Relaxed structures: SnZrF6

Biaxial strain was applied to a sheet of SnZrF6 in its plane. Positive strain is tensile. Only the atoms relaxed in the strained cells.

A sheet of SnZrF6, relaxed in PBE (VASP):
16
Lattice="6.7022 -0.2536 0 -3.1385 6.4479 0 0 0 18.0543" pbc="T T F"
Sn 4.242 1.422 6.81
F 3.669 3.59 7.33
F 1.677 5.702 7.33
F 1.189 3.171 7.98
F -2.545 6.374 7.98
F 2.786 1.108 8.296
F 5.698 1.736 8.296
Zr 2.673 4.646 8.781
Zr 0.891 1.549 9.274
F -2.134 4.458 9.758
F 0.778 5.087 9.758
F 6.109 -0.18 10.075
F 2.375 3.023 10.075
F 1.887 0.492 10.724
F -0.105 2.605 10.724
Sn -0.678 4.773 11.244

A sheet of SnZrF6, -1% biaxial strain in its plane, relaxed in PBE (VASP):
16
Lattice="6.6351 -0.2491 0 -3.1053 6.3819 0 0 0 18.0543" pbc="T T F"
Sn 4.2 1.409 6.783
F 3.646 3.56 7.311
F 1.649 5.639 7.311
F 1.176 3.144 7.973
F -2.516 6.305 7.973
F 2.77 1.094 8.295
F 5.63 1.723 8.295
Zr 2.647 4.6 8.773
Zr 0.882 1.533 9.281
F -2.101 4.41 9.759
F 0.76 5.038 9.759
F 6.046 -0.172 10.081
F 2.354 2.989 10.081
F 1.881 0.493 10.743
F -0.116 2.573 10.743
Sn -0.67 4.724 11.271

A sheet of SnZrF6, -0.5% biaxial strain in its plane, relaxed in PBE (VASP):
16
Lattice="6.6686 -0.2504 0 -3.1209 6.4141 0 0 0 18.0543" pbc="T T F"
Sn 4.221 1.416 6.796
F 3.658 3.574 7.321
F 1.664 5.671 7.321
F 1.183 3.159 7.977
F -2.53 6.337 7.977
F 2.777 1.101 8.294
F 5.665 1.731 8.294
Zr 2.661 4.623 8.778
Zr 0.887 1.541 9.277
F -2.118 4.433 9.76
F 0.77 5.063 9.76
F 6.077 -0.173 10.078
F 2.365 3.005 10.078
F 1.884 0.493 10.733
F -0.11 2.589 10.733
Sn -0.674 4.748 11.259

A sheet of SnZrF6, +0.5% biaxial strain in its plane, relaxed in PBE (VASP):
16
Lattice="6.7356 -0.2529 0 -3.1523 6.4786 0 0 0 18.0543" pbc="T T F"
Sn 4.264 1.43 6.823
F 3.681 3.606 7.34
F 1.693 5.733 7.34
F 1.196 3.185 7.983
F -2.556 6.407 7.983
F 2.795 1.115 8.296
F 5.732 1.745 8.296
Zr 2.687 4.669 8.786
Zr 0.896 1.556 9.269
F -2.149 4.481 9.758
F 0.788 5.111 9.758
F 6.14 -0.181 10.071
F 2.388 3.041 10.071
F 1.89 0.493 10.715
F -0.098 2.62 10.715
Sn -0.68 4.796 11.231

A sheet of SnZrF6, +1% biaxial strain in its plane, relaxed in PBE (VASP):
16
Lattice="6.7691 -0.2542 0 -3.168 6.5108 0 0 0 18.0543" pbc="T T F"
Sn 4.285 1.437 6.838
F 3.693 3.623 7.347
F 1.709 5.762 7.347
F 1.202 3.195 7.985
F -2.57 6.444 7.985
F 2.805 1.123 8.3
F 5.764 1.752 8.3
Zr 2.701 4.692 8.789
Zr 0.9 1.564 9.265
F -2.163 4.505 9.754
F 0.796 5.134 9.754
F 6.171 -0.187 10.069
F 2.399 3.061 10.069
F 1.892 0.494 10.707
F -0.092 2.634 10.707
Sn -0.684 4.82 11.216
